Relaxed structures: SnGeS2

Films of SnGeS2 with (010) faces were cut to different thicknesses. Each has the bulk's composition, and bare surfaces. Indices refer to the conventional cell of the ordered crystal (Cm). On the cubic axes of the simpler crystal in which Ge and Sn aren't told apart, (010) is of the type {110}. The in-plane lattice was held at the bulk's, and all atoms relaxed.

SnGeS2 (Cm), relaxed in LDA (GPAW):
{"group": "Cm", "cell": {"a": 6.73, "b": 3.864, "c": 6.745, "beta": 109.21}, "sites": [["Ge", "2a", 0.4945, 0, 0.4956], ["S", "2a", 0.22, 0, 0.7249], ["S", "2a", 0.233, 0.5, 0.2628], ["Sn", "2a", 0.4896, 0.5, 0.9957]]}

The (010) surface of SnGeS2 (Cm), 3.9 Å film, relaxed in LDA (GPAW):
8
Lattice="6.743 0.003 0 -2.2181 6.356 0 0 0 14.9354" pbc="T T F"
Sn -1.022 3.274 6.369
Ge 1.244 6.338 6.56
S 1.104 1.771 6.843
S 3.245 4.913 6.944
S 4.354 1.735 7.991
S -0.005 4.949 8.093
Ge 2.353 3.16 8.375
Sn 0.087 0.096 8.566

The (010) surface of SnGeS2 (Cm), 5.8 Å film, relaxed in LDA (GPAW):
12
Lattice="6.743 0.003 0 -2.2181 6.356 0 0 0 16.8708" pbc="T T F"
Sn -0.948 3.193 6.484
S 1.06 1.849 6.644
S 3.119 4.972 6.636
Ge 1.351 6.285 6.675
Sn 0.033 0.123 8.435
S 4.454 1.704 8.435
Ge 2.198 3.253 8.435
S 0.081 4.852 8.435
S 1.06 1.849 10.227
S 3.119 4.972 10.235
Ge 1.351 6.285 10.196
Sn -0.948 3.193 10.387

The (010) surface of SnGeS2 (Cm), 5.8 Å film, relaxed in PBEsol (VASP):
12
Lattice="6.8087 -0.0005 0 -2.2431 6.4288 0 0 0 16.8708" pbc="T T F"
Sn -0.962 3.226 6.472
S 1.067 1.874 6.622
S 3.152 5.035 6.607
Ge 1.372 6.35 6.657
Sn 0.024 0.13 8.435
S 4.504 1.714 8.435
Ge 2.197 3.287 8.435
S 0.082 4.9 8.435
S 1.067 1.874 10.249
Ge 1.372 6.35 10.214
S 3.152 5.035 10.264
Sn -0.962 3.226 10.399

The (010) surface of SnGeS2 (Cm), 7.7 Å film, relaxed in LDA (GPAW):
16
Lattice="6.743 0.003 0 -2.2181 6.356 0 0 0 18.8062" pbc="T T F"
Sn -0.998 3.251 6.33
Ge 1.278 6.328 6.504
S 1.119 1.778 6.721
S 3.233 4.895 6.716
S 4.354 1.721 7.985
S 0.034 4.947 8.08
Ge 2.311 3.221 8.24
Sn 0.03 0.093 8.403
Sn -1.079 3.271 10.404
Ge 3.42 0.043 10.566
S 1.143 1.769 10.726
S 3.245 4.899 10.821
S 4.342 1.717 12.09
S 0.01 4.956 12.086
Ge 2.387 3.15 12.302
Sn 0.111 0.073 12.476

The (010) surface of SnGeS2 (Cm), 7.7 Å film, relaxed in PBEsol (VASP):
16
Lattice="6.8087 -0.0005 0 -2.2431 6.4288 0 0 0 18.8062" pbc="T T F"
Sn -1.01 3.29 6.287
Ge 1.292 6.393 6.466
S 1.125 1.797 6.672
S 3.265 4.949 6.67
S 4.399 1.738 7.953
S 0.028 5.003 8.053
Ge 2.331 3.254 8.203
Sn 0.028 0.099 8.38
Sn -1.094 3.313 10.426
Ge 3.452 0.04 10.603
S 1.149 1.788 10.753
S 3.278 4.952 10.854
S 4.386 1.734 12.136
S 0.004 5.012 12.134
Ge 2.413 3.179 12.341
Sn 0.112 0.076 12.519
